Relaxed structures: Y2CdP2Br2

In Y2CdP2Br2, every Cd atom was replaced by Mg, Zn or Hg. Each began in the structure of Y2CdP2Br2, and the atoms and the lattice relaxed within its symmetry.

Y2CdP2Br2 (R3m), relaxed in LDA (CP2K):
{"group": "R3m", "cell": {"a": 8.076, "c": 20.422}, "sites": [["Br", "3a", 0, 0, 0.6188], ["Br", "9b", 0.1709, 0.3417, 0.9526], ["Cd", "3a", 0, 0, 0.0253], ["Cd", "3a", 0, 0, 0.7841], ["P", "3a", 0, 0, 0.1416], ["P", "9b", 0.0229, 0.5114, 0.1211], ["Y", "3a", 0, 0, 0.3808], ["Y", "9b", 0.1738, 0.3477, 0.1927]]}

Y2MgP2Br2 (R3m), relaxed in PBE (GPAW):
{"group": "R3m", "cell": {"a": 8.225, "c": 20.888}, "sites": [["Br", "3a", 0, 0, 0.382], ["Br", "9b", 0.1669, 0.3337, 0.7101], ["Mg", "3a", 0, 0, 0.2215], ["Mg", "3a", 0, 0, 0.978], ["P", "3a", 0, 0, 0.8621], ["P", "9b", 0.1764, 0.3527, 0.2108], ["Y", "3a", 0, 0, 0.6158], ["Y", "9b", 0.0097, 0.5049, 0.1426]]}

Y2MgP2Br2 (R3m), relaxed in LDA (CP2K):
{"group": "R3m", "cell": {"a": 8.071, "c": 20.23}, "sites": [["Br", "3a", 0, 0, 0.621], ["Br", "9b", 0.1675, 0.3349, 0.9543], ["Mg", "3a", 0, 0, 0.0233], ["Mg", "3a", 0, 0, 0.7777], ["P", "3a", 0, 0, 0.1408], ["P", "9b", 0.0215, 0.5107, 0.1217], ["Y", "3a", 0, 0, 0.3817], ["Y", "9b", 0.1725, 0.345, 0.1925]]}

Y2ZnP2Br2 (R3m), relaxed in PBE (GPAW):
{"group": "R3m", "cell": {"a": 8.07, "c": 20.915}, "sites": [["Br", "3a", 0, 0, 0.6162], ["Br", "9b", 0.0003, 0.5002, 0.6226], ["P", "3a", 0, 0, 0.1327], ["P", "9b", 0.0093, 0.5046, 0.1215], ["Y", "3a", 0, 0, 0.3835], ["Y", "9b", 0.1718, 0.3436, 0.1911], ["Zn", "3a", 0, 0, 0.0254], ["Zn", "3a", 0, 0, 0.7864]]}

Y2ZnP2Br2 (R3m), relaxed in LDA (CP2K):
{"group": "R3m", "cell": {"a": 7.868, "c": 20.093}, "sites": [["Br", "3a", 0, 0, 0.379], ["Br", "9b", 0.1693, 0.3386, 0.7115], ["P", "3a", 0, 0, 0.8671], ["P", "9b", 0.1706, 0.3412, 0.213], ["Y", "3a", 0, 0, 0.6184], ["Y", "9b", 0.0108, 0.5054, 0.1403], ["Zn", "3a", 0, 0, 0.2145], ["Zn", "3a", 0, 0, 0.9767]]}

Y2HgP2Br2 (R3m), unstable to distortion according to a learned potential, relaxed in PBE (GPAW):
{"group": "R3m", "cell": {"a": 8.295, "c": 21.366}, "sites": [["Br", "3a", 0, 0, 0.6139], ["Br", "9b", 0.1767, 0.3534, 0.951], ["Hg", "3a", 0, 0, 0.031], ["Hg", "3a", 0, 0, 0.7871], ["P", "3a", 0, 0, 0.1426], ["P", "9b", 0.0249, 0.5125, 0.1221], ["Y", "3a", 0, 0, 0.3817], ["Y", "9b", 0.1749, 0.3498, 0.1915]]}

Y2HgP2Br2 (R3m), unstable to distortion according to a learned potential, relaxed in LDA (CP2K):
{"group": "R3m", "cell": {"a": 8.059, "c": 20.567}, "sites": [["Br", "3a", 0, 0, 0.6183], ["Br", "9b", 0.1736, 0.3471, 0.9509], ["Hg", "3a", 0, 0, 0.0284], ["Hg", "3a", 0, 0, 0.7871], ["P", "3a", 0, 0, 0.1421], ["P", "9b", 0.0224, 0.5112, 0.1207], ["Y", "3a", 0, 0, 0.3798], ["Y", "9b", 0.1749, 0.3498, 0.1932]]}

Y2ZnP2Br2 (R3m), held on the lattice of Y2CdP2Br2, relaxed in r2SCAN (VASP):
{"group": "R3m", "cell": {"a": 8.246, "c": 20.991}, "sites": [["Br", "3a", 0, 0, 0.3866], ["Br", "9b", 0.0034, 0.5017, 0.377], ["P", "3a", 0, 0, 0.8672], ["P", "9b", 0.1711, 0.3423, 0.2108], ["Y", "3a", 0, 0, 0.6157], ["Y", "9b", 0.0097, 0.5048, 0.1431], ["Zn", "3a", 0, 0, 0.214], ["Zn", "3a", 0, 0, 0.9738]]}

Y2ZnP2Br2 (R3m), held on the lattice of Y2CdP2Br2, relaxed in PBE (GPAW):
{"group": "R3m", "cell": {"a": 8.269, "c": 21.216}, "sites": [["Br", "3a", 0, 0, 0.3882], ["Br", "9b", 0.0062, 0.5031, 0.3771], ["P", "3a", 0, 0, 0.8663], ["P", "9b", 0.1722, 0.3444, 0.2107], ["Y", "3a", 0, 0, 0.6154], ["Y", "9b", 0.0108, 0.5054, 0.1436], ["Zn", "3a", 0, 0, 0.2131], ["Zn", "3a", 0, 0, 0.9728]]}

Y2ZnP2Br2 (R3m), held on the lattice of Y2CdP2Br2, relaxed in LDA (CP2K):
{"group": "R3m", "cell": {"a": 8.076, "c": 20.423}, "sites": [["Br", "3a", 0, 0, 0.3839], ["Br", "9b", 0.0011, 0.5006, 0.3776], ["P", "3a", 0, 0, 0.8667], ["P", "9b", 0.1713, 0.3426, 0.2116], ["Y", "3a", 0, 0, 0.6168], ["Y", "9b", 0.0105, 0.5052, 0.1418], ["Zn", "3a", 0, 0, 0.214], ["Zn", "3a", 0, 0, 0.9757]]}
